Relaxed structures: W4Se5S3

In W4Se5S3, every S atom was replaced by O or Te. Each began in the structure of W4Se5S3, and the atoms and the lattice relaxed within its symmetry.

W4Se5O3 (Cm), relaxed in rev-vdW-DF2 (VASP):
{"group": "Cm", "cell": {"a": 25.669, "b": 3.115, "c": 5.298, "beta": 97.11}, "sites": [["O", "2a", 0.0879, 0, 0.4075], ["O", "2a", 0.1736, 0.5, 0.9584], ["O", "2a", 0.3215, 0.5, 0.5472], ["Se", "2a", 0.0589, 0.5, 0.876], ["Se", "2a", 0.203, 0, 0.4625], ["Se", "2a", 0.2942, 0, 0.0268], ["Se", "2a", 0.4327, 0, 0.1111], ["Se", "2a", 0.4366, 0.5, 0.6158], ["W", "2a", 0.1308, 0, 0.7594], ["W", "2a", 0.1309, 0.5, 0.2603], ["W", "2a", 0.3643, 0.5, 0.2448], ["W", "2a", 0.3656, 0, 0.7303]]}
